Relaxed structures: KRbTl2O2

Biaxial strain was applied to KRbTl2O2 in the (010) plane. Positive strain is tensile. Indices refer to the conventional cell of the ordered crystal (Cm). The atoms and the rest of the lattice relaxed, so that the only stress is the imposed one.

KRbTl2O2 (Cm), relaxed in r2SCAN+D3(BJ) (our DFT code):
{"group": "Cm", "cell": {"a": 13.175, "b": 3.629, "c": 6.292, "beta": 106.7}, "sites": [["K", "2a", 0.4982, 0.5, 0.9903], ["O", "2a", 0.3812, 0, 0.1253], ["O", "2a", 0.382, 0.5, 0.5528], ["Rb", "2a", 0.2517, 0, 0.6824], ["Tl", "2a", 0.2706, 0.5, 0.1903], ["Tl", "2a", 0.4908, 0, 0.4897]]}

KRbTl2O2 (Cm), relaxed in PBEsol+D3 (SIESTA):
{"group": "Cm", "cell": {"a": 13.074, "b": 3.613, "c": 6.315, "beta": 107.4}, "sites": [["K", "2a", 0.4966, 0.5, 0.9921], ["O", "2a", 0.3802, 0, 0.1188], ["O", "2a", 0.3828, 0.5, 0.5599], ["Rb", "2a", 0.2534, 0, 0.6803], ["Tl", "2a", 0.2685, 0.5, 0.1882], ["Tl", "2a", 0.493, 0, 0.4914]]}

KRbTl2O2 (Cm), -0.8% biaxial strain in the (010) plane, relaxed in r2SCAN (our DFT code):
{"group": "Cm", "cell": {"a": 13.255, "b": 3.671, "c": 6.286, "beta": 106.66}, "sites": [["K", "2a", 0.4972, 0.5, 0.9902], ["O", "2a", 0.3812, 0, 0.1256], ["O", "2a", 0.3822, 0.5, 0.5529], ["Rb", "2a", 0.2522, 0, 0.6817], ["Tl", "2a", 0.2718, 0.5, 0.1905], ["Tl", "2a", 0.49, 0, 0.4899]]}

KRbTl2O2 (Cm), -0.8% biaxial strain in the (010) plane, relaxed in PBEsol (our DFT code):
{"group": "Cm", "cell": {"a": 13.082, "b": 3.651, "c": 6.255, "beta": 106.75}, "sites": [["K", "2a", 0.4981, 0.5, 0.9919], ["O", "2a", 0.3807, 0, 0.1228], ["O", "2a", 0.3823, 0.5, 0.5556], ["Rb", "2a", 0.252, 0, 0.6807], ["Tl", "2a", 0.2706, 0.5, 0.1894], ["Tl", "2a", 0.4909, 0, 0.4904]]}

KRbTl2O2 (Cm), -0.8% biaxial strain in the (010) plane, relaxed in r2SCAN+D3(BJ) (our DFT code):
{"group": "Cm", "cell": {"a": 13.069, "b": 3.645, "c": 6.242, "beta": 106.7}, "sites": [["K", "2a", 0.499, 0.5, 0.9911], ["O", "2a", 0.3807, 0, 0.1247], ["O", "2a", 0.3823, 0.5, 0.5535], ["Rb", "2a", 0.2512, 0, 0.6817], ["Tl", "2a", 0.2697, 0.5, 0.1895], ["Tl", "2a", 0.4916, 0, 0.4903]]}

KRbTl2O2 (Cm), -0.8% biaxial strain in the (010) plane, relaxed in PBEsol+D3 (SIESTA):
{"group": "Cm", "cell": {"a": 12.967, "b": 3.628, "c": 6.265, "beta": 107.38}, "sites": [["K", "2a", 0.4974, 0.5, 0.993], ["O", "2a", 0.3797, 0, 0.1183], ["O", "2a", 0.3832, 0.5, 0.5604], ["Rb", "2a", 0.2529, 0, 0.6796], ["Tl", "2a", 0.2675, 0.5, 0.1873], ["Tl", "2a", 0.4938, 0, 0.4923]]}

KRbTl2O2 (Cm), -1.6% biaxial strain in the (010) plane, relaxed in r2SCAN (our DFT code):
{"group": "Cm", "cell": {"a": 13.148, "b": 3.688, "c": 6.235, "beta": 106.66}, "sites": [["K", "2a", 0.4981, 0.5, 0.991], ["O", "2a", 0.3807, 0, 0.125], ["O", "2a", 0.3826, 0.5, 0.5535], ["Rb", "2a", 0.2516, 0, 0.681], ["Tl", "2a", 0.2708, 0.5, 0.1898], ["Tl", "2a", 0.4907, 0, 0.4905]]}

KRbTl2O2 (Cm), -1.6% biaxial strain in the (010) plane, relaxed in PBEsol (our DFT code):
{"group": "Cm", "cell": {"a": 12.977, "b": 3.667, "c": 6.204, "beta": 106.75}, "sites": [["K", "2a", 0.4989, 0.5, 0.9927], ["O", "2a", 0.3801, 0, 0.1222], ["O", "2a", 0.3828, 0.5, 0.5562], ["Rb", "2a", 0.2515, 0, 0.68], ["Tl", "2a", 0.2696, 0.5, 0.1887], ["Tl", "2a", 0.4916, 0, 0.491]]}

KRbTl2O2 (Cm), -1.6% biaxial strain in the (010) plane, relaxed in r2SCAN+D3(BJ) (our DFT code):
{"group": "Cm", "cell": {"a": 12.964, "b": 3.663, "c": 6.192, "beta": 106.7}, "sites": [["K", "2a", 0.4998, 0.5, 0.992], ["O", "2a", 0.3802, 0, 0.1241], ["O", "2a", 0.3828, 0.5, 0.554], ["Rb", "2a", 0.2507, 0, 0.6809], ["Tl", "2a", 0.2688, 0.5, 0.1888], ["Tl", "2a", 0.4923, 0, 0.491]]}

KRbTl2O2 (Cm), -1.6% biaxial strain in the (010) plane, relaxed in PBEsol+D3 (SIESTA):
{"group": "Cm", "cell": {"a": 12.862, "b": 3.642, "c": 6.214, "beta": 107.38}, "sites": [["K", "2a", 0.4982, 0.5, 0.9941], ["O", "2a", 0.3791, 0, 0.1178], ["O", "2a", 0.3837, 0.5, 0.5609], ["Rb", "2a", 0.2524, 0, 0.6787], ["Tl", "2a", 0.2665, 0.5, 0.1864], ["Tl", "2a", 0.4946, 0, 0.493]]}

KRbTl2O2 (Cm), -2.4% biaxial strain in the (010) plane, relaxed in r2SCAN (our DFT code):
{"group": "Cm", "cell": {"a": 13.041, "b": 3.706, "c": 6.184, "beta": 106.66}, "sites": [["K", "2a", 0.4989, 0.5, 0.9921], ["O", "2a", 0.3802, 0, 0.1244], ["O", "2a", 0.383, 0.5, 0.5541], ["Rb", "2a", 0.2511, 0, 0.6801], ["Tl", "2a", 0.2699, 0.5, 0.1889], ["Tl", "2a", 0.4914, 0, 0.4912]]}

KRbTl2O2 (Cm), -2.4% biaxial strain in the (010) plane, relaxed in PBEsol (our DFT code):
{"group": "Cm", "cell": {"a": 12.871, "b": 3.685, "c": 6.154, "beta": 106.75}, "sites": [["K", "2a", 0.4996, 0.5, 0.9937], ["O", "2a", 0.3795, 0, 0.1217], ["O", "2a", 0.3833, 0.5, 0.5567], ["Rb", "2a", 0.251, 0, 0.6792], ["Tl", "2a", 0.2686, 0.5, 0.1879], ["Tl", "2a", 0.4924, 0, 0.4916]]}

KRbTl2O2 (Cm), -2.4% biaxial strain in the (010) plane, relaxed in r2SCAN+D3(BJ) (our DFT code):
{"group": "Cm", "cell": {"a": 12.859, "b": 3.683, "c": 6.142, "beta": 106.7}, "sites": [["K", "2a", 0.0005, 0, 0.9931], ["O", "2a", 0.3797, 0, 0.1236], ["O", "2a", 0.3832, 0.5, 0.5546], ["Rb", "2a", 0.2503, 0, 0.6798], ["Tl", "2a", 0.2679, 0.5, 0.1879], ["Tl", "2a", 0.493, 0, 0.4918]]}

KRbTl2O2 (Cm), -2.4% biaxial strain in the (010) plane, relaxed in PBEsol+D3 (SIESTA):
{"group": "Cm", "cell": {"a": 12.757, "b": 3.661, "c": 6.164, "beta": 107.38}, "sites": [["K", "2a", 0.4989, 0.5, 0.9954], ["O", "2a", 0.3785, 0, 0.1174], ["O", "2a", 0.3842, 0.5, 0.5613], ["Rb", "2a", 0.252, 0, 0.6773], ["Tl", "2a", 0.2655, 0.5, 0.1854], ["Tl", "2a", 0.4954, 0, 0.4939]]}

KRbTl2O2 (Cm), -2.4% biaxial strain in the (010) plane, other dimensions held, relaxed in r2SCAN (our DFT code):
{"group": "Cm", "cell": {"a": 13.041, "b": 3.657, "c": 6.184, "beta": 106.66}, "sites": [["K", "2a", 0.4995, 0.5, 0.9923], ["O", "2a", 0.3803, 0, 0.124], ["O", "2a", 0.3828, 0.5, 0.5544], ["Rb", "2a", 0.2507, 0, 0.6802], ["Tl", "2a", 0.2694, 0.5, 0.1887], ["Tl", "2a", 0.4918, 0, 0.4912]]}

KRbTl2O2 (Cm), -2.4% biaxial strain in the (010) plane, other dimensions held, relaxed in PBEsol (our DFT code):
{"group": "Cm", "cell": {"a": 12.871, "b": 3.636, "c": 6.154, "beta": 106.75}, "sites": [["K", "2a", 0.0003, 0, 0.9937], ["O", "2a", 0.3798, 0, 0.1212], ["O", "2a", 0.3829, 0.5, 0.5569], ["Rb", "2a", 0.2506, 0, 0.6796], ["Tl", "2a", 0.2681, 0.5, 0.1877], ["Tl", "2a", 0.4928, 0, 0.4916]]}

KRbTl2O2 (Cm), -2.4% biaxial strain in the (010) plane, other dimensions held, relaxed in r2SCAN+D3(BJ) (our DFT code):
{"group": "Cm", "cell": {"a": 12.859, "b": 3.63, "c": 6.142, "beta": 106.7}, "sites": [["K", "2a", 0.0011, 0, 0.9931], ["O", "2a", 0.3798, 0, 0.1232], ["O", "2a", 0.383, 0.5, 0.5548], ["Rb", "2a", 0.25, 0, 0.6803], ["Tl", "2a", 0.2673, 0.5, 0.1878], ["Tl", "2a", 0.4934, 0, 0.4916]]}

KRbTl2O2 (Cm), -2.4% biaxial strain in the (010) plane, other dimensions held, relaxed in PBEsol+D3 (SIESTA):
{"group": "Cm", "cell": {"a": 12.757, "b": 3.613, "c": 6.164, "beta": 107.38}, "sites": [["K", "2a", 0.4995, 0.5, 0.995], ["O", "2a", 0.3788, 0, 0.117], ["O", "2a", 0.3839, 0.5, 0.5615], ["Rb", "2a", 0.2516, 0, 0.6781], ["Tl", "2a", 0.265, 0.5, 0.1856], ["Tl", "2a", 0.4958, 0, 0.4936]]}
